Relaxed structures: H2Cu3O2F4

In H2Cu3O2F4, one O atom in 8 was replaced by N, S or Cl. All runs used one cell of 44 atoms, in which the atoms and the lattice relaxed.

H2Cu3O2F4 (P21/c), spin-polarized, not the ground state, relaxed in r2SCAN:
{"group": "P2_1/c", "cell": {"a": 5.502, "b": 4.797, "c": 9.823, "beta": 121.59}, "sites": [["Cu", "2a", 0, 0, 0], ["Cu", "4e", 0.3363, 0.0461, 0.8245], ["F", "4e", 0.0384, 0.2046, 0.1814], ["F", "4e", 0.3257, 0.6404, 0.15], ["H", "4e", 0.3357, 0.1336, 0.5453], ["O", "4e", 0.3328, 0.1702, 0.0152]]}

H2Cu3O2F4 (P21/c), spin-polarized, not the ground state, relaxed in PBEsol:
{"group": "P2_1/c", "cell": {"a": 5.5, "b": 4.845, "c": 9.765, "beta": 121.5}, "sites": [["Cu", "2a", 0, 0, 0], ["Cu", "4e", 0.3402, 0.058, 0.8263], ["F", "4e", 0.0411, 0.1934, 0.1859], ["F", "4e", 0.3323, 0.6154, 0.147], ["H", "4e", 0.3412, 0.14, 0.5563], ["O", "4e", 0.3338, 0.1628, 0.0188]]}

N substituting for O in H2Cu3O2F4 (P21/c), 1 in 8, spin-polarized, not the ground state, relaxed in r2SCAN:
44
Lattice="-5.4852 4.807 0.0284 -5.4905 -4.8137 -0.0229 0.3319 0.0437 8.3458" pbc="T T T"
Cu -5.495 -0.022 0.026
O -9.232 -0.815 0.127
O -3.759 -0.847 0.13
H -3.901 -1.784 0.389
H -3.876 3.056 0.395
F -4.519 -3.07 1.307
F -4.491 1.713 1.255
Cu -8.25 0.231 1.472
Cu -2.764 0.199 1.463
F -6.226 3.797 1.516
F -6.193 -0.995 1.625
F -1.854 1.387 2.633
F -7.343 1.422 2.668
Cu -5.308 2.622 2.721
Cu -5.345 -2.204 2.762
F -3.591 -0.677 2.934
F -9.126 -0.642 2.914
H -9.684 0.661 3.733
H -4.146 0.681 3.833
O -4.331 -3.212 4.008
O -4.285 1.626 4.066
Cu -8.003 -2.356 4.151
Cu -8.063 2.419 4.187
N -6.271 -1.606 4.258
H -6.306 -0.583 4.315
O -6.309 3.238 4.308
H -0.963 -0.626 4.53
F -1.56 0.673 5.426
F -7.107 0.813 5.471
Cu -5.376 -2.548 5.648
F -8.763 -1.37 5.671
F -3.309 -1.414 5.68
Cu -5.31 2.211 5.652
F -4.461 -3.746 6.842
F -4.426 1.004 6.845
Cu -7.9 -0.158 6.878
Cu -2.42 -0.212 6.871
F -6.148 3.107 7.122
F -6.19 -1.658 7.153
H -6.8 -3.027 7.947
H -6.736 1.798 8.003
O -1.442 0.841 8.209
Cu 0.313 0.032 8.334
O -6.894 0.857 8.251

N substituting for O in H2Cu3O2F4 (P21/c), 1 in 8, spin-polarized, not the ground state, relaxed in PBEsol:
44
Lattice="-5.5128 4.8669 -0.0227 -5.5236 -4.8796 -0.0553 0.3972 0.0283 8.3053" pbc="T T T"
Cu -5.524 0.003 -0.024
O -9.291 -0.785 0.082
O -3.795 -0.803 0.13
H -3.951 -1.756 0.444
H -3.918 3.136 0.442
F -4.456 -2.981 1.206
F -4.453 1.893 1.182
Cu -8.296 0.29 1.388
Cu -2.791 0.27 1.413
F -6.206 -0.944 1.544
F -6.242 3.942 1.525
F -7.351 1.486 2.554
F -1.932 1.513 2.569
Cu -5.33 -2.167 2.683
Cu -5.313 2.72 2.682
F -9.189 -0.533 2.868
F -3.655 -0.529 2.922
H -9.668 0.697 3.614
H -4.124 0.732 3.681
O -4.299 -3.205 3.95
O -4.265 1.693 3.984
Cu -8.032 -2.406 4.074
Cu -8.06 2.411 4.126
N -6.304 -1.755 4.218
O -6.326 3.218 4.273
H -6.379 -0.73 4.429
H -0.975 -0.692 4.611
F -1.485 0.516 5.362
F -7.044 0.687 5.362
Cu -5.355 -2.695 5.55
F -8.689 -1.461 5.584
Cu -5.328 2.156 5.566
F -3.29 -1.515 5.691
F -4.443 -3.919 6.706
F -4.394 0.956 6.731
Cu -2.368 -0.294 6.843
Cu -7.866 -0.225 6.805
F -6.219 -1.855 7.023
F -6.177 3.008 7.07
H -6.747 -3.132 7.769
H -6.693 1.775 7.816
O -6.858 0.817 8.12
O -1.366 0.793 8.132
Cu -5.129 4.88 8.275

S substituting for O in H2Cu3O2F4 (P21/c), 1 in 8, spin-polarized, not the ground state, relaxed in r2SCAN:
44
Lattice="-5.5898 4.84 0.0062 -5.5636 -4.8098 0.0334 0.313 -0.0241 8.4547" pbc="T T T"
Cu -5.585 4.781 0.025
O -3.775 -0.793 0.088
O -9.381 -0.855 0.204
H -3.89 -1.741 0.314
H -3.96 3.016 0.428
F -4.429 -3.129 1.214
F -4.599 1.706 1.305
F -6.242 -1.073 1.42
Cu -8.36 0.185 1.534
Cu -2.788 0.231 1.457
F -6.321 3.83 1.554
Cu -5.258 -2.184 2.634
F -7.465 1.382 2.748
F -1.965 1.43 2.687
Cu -5.448 2.618 2.754
F -3.576 -0.702 2.914
F -9.279 -0.669 2.975
H -9.808 0.677 3.844
H -4.353 0.627 3.878
O -4.363 -3.221 4.087
O -4.491 1.565 4.117
Cu -2.622 -2.383 4.217
Cu -2.735 2.388 4.219
S -6.381 -1.357 4.356
O -6.439 3.238 4.363
H -0.984 -0.658 4.607
H -6.709 -0.09 4.811
F -1.581 0.645 5.51
F -7.411 0.907 5.695
Cu -5.453 2.213 5.732
Cu -5.338 -2.66 5.798
F -8.987 -1.447 5.827
F -3.337 -1.414 5.763
F -4.583 0.963 6.904
F -4.523 -3.944 6.966
Cu -2.426 -0.233 6.967
Cu -8.099 -0.254 7.064
F -6.281 3.071 7.212
F -6.239 -1.795 7.267
H -6.824 -3.097 8.114
H -6.926 1.688 8.127
O -1.428 0.774 8.335
Cu -5.25 -0.039 8.42
O -7.037 0.747 8.384

S substituting for O in H2Cu3O2F4 (P21/c), 1 in 8, spin-polarized, not the ground state, relaxed in PBEsol:
44
Lattice="-5.5669 4.8919 0.0024 -5.559 -4.8824 0.0211 0.3243 -0.0164 8.4127" pbc="T T T"
Cu -5.563 4.841 0.028
O -3.781 -0.785 0.115
O -9.386 -0.846 0.265
H -3.906 -1.747 0.41
H -3.993 3.083 0.567
F -4.367 -3.041 1.162
F -4.526 1.845 1.273
F -6.243 -1.04 1.44
Cu -2.793 0.28 1.43
Cu -8.343 0.245 1.513
F -6.303 3.923 1.577
Cu -5.263 -2.191 2.625
F -1.915 1.487 2.61
F -7.417 1.456 2.687
Cu -5.399 2.711 2.755
F -3.617 -0.583 2.93
F -9.26 -0.557 3.006
H -9.73 0.707 3.731
H -4.289 0.675 3.759
O -4.329 -3.225 4.025
Cu -2.617 -2.357 4.147
O -4.427 1.626 4.058
Cu -2.661 2.412 4.183
S -6.342 -1.395 4.345
O -6.409 3.254 4.36
H -0.987 -0.681 4.677
H -6.909 0.007 4.945
F -1.509 0.526 5.463
F -7.406 0.77 5.568
Cu -5.336 -2.765 5.718
Cu -5.395 2.206 5.675
F -3.317 -1.5 5.759
F -8.929 -1.583 5.853
F -4.566 0.891 6.807
F -4.504 -4.062 6.883
Cu -2.399 -0.308 6.944
Cu -8.053 -0.403 7.078
F -6.275 -1.946 7.216
F -6.311 2.943 7.178
H -6.793 -3.189 7.957
H -6.874 1.651 7.951
O -7.001 0.703 8.285
O -1.407 0.743 8.255
Cu -5.227 -0.053 8.364

Cl substituting for O in H2Cu3O2F4 (P21/c), 1 in 8, spin-polarized, not the ground state, relaxed in r2SCAN:
44
Lattice="-5.5848 4.8936 0.0402 -5.5076 -4.8053 0.0691 0.2577 -0.0277 8.4984" pbc="T T T"
O -3.733 -0.774 0.095
Cu -5.565 4.803 0.063
H -3.838 -1.722 0.325
O -9.355 -0.864 0.375
H -4.014 3.015 0.603
F -4.373 -3.141 1.207
F -6.227 -1.117 1.43
F -4.593 1.71 1.386
Cu -2.741 0.252 1.462
Cu -8.319 0.227 1.635
F -6.322 3.876 1.61
Cu -5.298 -2.264 2.62
F -1.878 1.442 2.7
F -7.445 1.457 2.833
Cu -5.431 2.684 2.821
F -3.585 -0.66 2.911
F -9.192 -0.594 3.129
H -4.413 0.681 3.934
H -9.767 0.774 3.9
O -4.382 -3.181 4.091
Cu -2.66 -2.232 4.152
O -4.49 1.624 4.174
Cu -2.665 2.324 4.279
Cl -6.286 -1.135 4.383
O -6.43 3.332 4.424
H -0.943 -0.617 4.633
H -7.207 0.277 5.032
F -1.6 0.716 5.541
F -7.573 0.906 5.68
Cu -5.274 -2.704 5.833
F -3.36 -1.368 5.777
Cu -5.413 2.302 5.79
F -8.828 -1.549 5.972
F -4.489 -4.045 7.003
Cu -2.455 -0.203 7
F -4.635 0.974 6.957
F -6.216 -1.788 7.249
Cu -8.033 -0.443 7.283
F -6.334 3.084 7.253
H -6.78 -3.09 8.18
H -6.969 1.666 8.198
O -1.449 0.782 8.369
Cu -5.253 -0.014 8.517
O -7.044 0.734 8.491

Cl substituting for O in H2Cu3O2F4 (P21/c), 1 in 8, spin-polarized, not the ground state, relaxed in PBEsol:
44
Lattice="-5.5734 4.9097 0.0204 -5.5211 -4.8494 0.0431 0.2923 -0.0217 8.4521" pbc="T T T"
O -3.749 -0.763 0.119
Cu -5.557 4.832 0.053
O -9.363 -0.838 0.349
H -3.862 -1.726 0.4
H -4.019 3.065 0.645
F -4.325 -3.059 1.158
F -4.54 1.83 1.332
F -6.224 -1.073 1.445
Cu -2.757 0.293 1.443
Cu -8.308 0.268 1.568
F -6.307 3.949 1.626
Cu -5.264 -2.235 2.6
F -1.884 1.497 2.656
F -7.4 1.479 2.76
Cu -5.406 2.736 2.807
F -3.625 -0.556 2.94
F -9.203 -0.512 3.091
H -4.323 0.691 3.792
H -9.712 0.766 3.771
O -4.347 -3.187 4.029
Cu -2.639 -2.265 4.134
O -4.452 1.637 4.106
Cu -2.659 2.34 4.248
Cl -6.303 -1.244 4.361
O -6.417 3.308 4.411
H -0.968 -0.645 4.693
H -7.178 0.201 4.943
F -1.54 0.61 5.479
F -7.558 0.837 5.598
Cu -5.408 2.245 5.73
Cu -5.269 -2.78 5.76
F -3.354 -1.431 5.769
F -8.828 -1.617 5.928
F -4.474 -4.107 6.917
F -4.601 0.913 6.859
Cu -2.421 -0.265 6.972
F -6.246 -1.912 7.205
Cu -8.012 -0.482 7.211
F -6.347 2.967 7.228
H -6.755 -3.153 8.02
H -6.892 1.65 8.028
O -1.412 0.751 8.297
Cu -5.221 -0.022 8.445
O -6.997 0.707 8.373
